Relaxed structures: Al5NP4

A uniaxial stress strained Al5NP4 along [010]. Positive strain is tensile. Indices refer to the conventional cell of the ordered crystal (Imm2). The atoms and the rest of the lattice relaxed, so that the only stress is the imposed one.

Al5NP4 (Imm2), -1.6% uniaxial strain along [010], relaxed in PBE (VASP):
{"group": "Imm2", "cell": {"a": 3.728, "b": 18.56, "c": 5.268}, "sites": [["Al", "2a", 0, 0, 0.9321], ["Al", "4d", 0, 0.2004, 0.0179], ["Al", "4d", 0, 0.4172, 0.0204], ["N", "2b", 0, 0.5, 0.2412], ["P", "4d", 0, 0.0919, 0.2475], ["P", "4d", 0, 0.3076, 0.2526]]}

Al5NP4 (Imm2), -0.8% uniaxial strain along [010], relaxed in PBE (VASP):
{"group": "Imm2", "cell": {"a": 3.728, "b": 18.711, "c": 5.243}, "sites": [["Al", "2a", 0, 0, 0.0675], ["Al", "4d", 0, 0.2004, 0.9816], ["Al", "4d", 0, 0.4173, 0.9789], ["N", "2b", 0, 0.5, 0.7589], ["P", "4d", 0, 0.0919, 0.753], ["P", "4d", 0, 0.3076, 0.7483]]}

Al5NP4 (Imm2), +0.8% uniaxial strain along [010], relaxed in PBE (VASP):
{"group": "Imm2", "cell": {"a": 3.73, "b": 19.013, "c": 5.193}, "sites": [["Al", "2a", 0, 0, 0.0668], ["Al", "4d", 0, 0.2003, 0.9804], ["Al", "4d", 0, 0.4175, 0.9775], ["N", "2b", 0, 0.5, 0.7591], ["P", "4d", 0, 0.092, 0.754], ["P", "4d", 0, 0.3076, 0.7501]]}

Al5NP4 (Imm2), +1.6% uniaxial strain along [010], relaxed in PBE (VASP):
{"group": "Imm2", "cell": {"a": 3.731, "b": 19.164, "c": 5.167}, "sites": [["Al", "2a", 0, 0, 0.0664], ["Al", "4d", 0, 0.2003, 0.9799], ["Al", "4d", 0, 0.4176, 0.9769], ["N", "2b", 0, 0.5, 0.7591], ["P", "4d", 0, 0.092, 0.7545], ["P", "4d", 0, 0.3076, 0.751]]}

Al5NP4 (Imm2), +1.6% uniaxial strain along [010], other dimensions held, relaxed in PBE (VASP):
{"group": "Imm2", "cell": {"a": 3.729, "b": 19.164, "c": 5.219}, "sites": [["Al", "2a", 0, 0, 0.9346], ["Al", "4d", 0, 0.2002, 0.0197], ["Al", "4d", 0, 0.4176, 0.0229], ["N", "2b", 0, 0.5, 0.2402], ["P", "4d", 0, 0.092, 0.2457], ["P", "4d", 0, 0.3075, 0.2493]]}
